Crystal record: Ba4P2FCl (C2/m)

The starting structure is that of Ba2PCl (R-3m), with half of the Cl replaced by F in one ordered arrangement.

We optimised the atoms and lattice with plane-wave PBEsol in VASP, keeping the symmetry. We then ran the hybrid HSE06@PBE (GPAW) and SCAN (VASP) on the result. For comparison we relaxed it with the machine-learned potential PET-MAD-S 1.6.

Computing times, on virtual CPUs of a shared server
Method | k-points | One run
PBEsol (VASP) | 6×6×3 | not given
SCAN (VASP) | 6×6×3 | not given
HSE06@PBE (GPAW) | 3×3×2 | 3.9 min on 2 CPUs
PET-MAD-S 1.6 | n/a | under 1 s on 1 CPU
One run is the wall time to compute the 8-atom cell from scratch, at fixed geometry with those k-points, plus any analysis of its bands, orbitals and charges, which differs between methods.

A machine-learned potential finds that this structure, once disturbed, distorts and gains at least 8 meV per atom. The HSE06@PBE k-mesh misses a band edge, which was reached by a step of 0.22 eV along the PBEsol bands. The formation energy's elemental references include orthorhombic P.

Monoclinic, C2/m (No. 12), with a = 14.356 Å, b = 4.541 Å, c = 7.886 Å, β = 100.5°
F 2d (0, 1/2, 1/2)
P 4i (0.7431, 0, 0.250)
Cl 2a (0, 0, 0)
Ba 4i (0.1248, 0, 0.388), 4i (0.3668, 0, 0.134)

At 0 K, PET-MAD-S 1.6 finds it unstable, with imaginary vibration at the zone centre (down to 64i cm⁻¹).

Property | Method and value
Band gap (eV) | PBEsol gives 0.96, HSE06@PBE gives 1.78, SCAN gives 1.27
Formation energy (eV/atom) | PBEsol gives −1.807, PET-MAD-S 1.6 gives −2.117
Volume per atom (Å³) | PBEsol gives 31.60, PET-MAD-S 1.6 gives 32.85
Bulk modulus (GPa) | PET-MAD-S 1.6 gives 29

In PBEsol the gap is nearly direct; the valence edge is mainly P p; the conduction edge is mainly Ba d.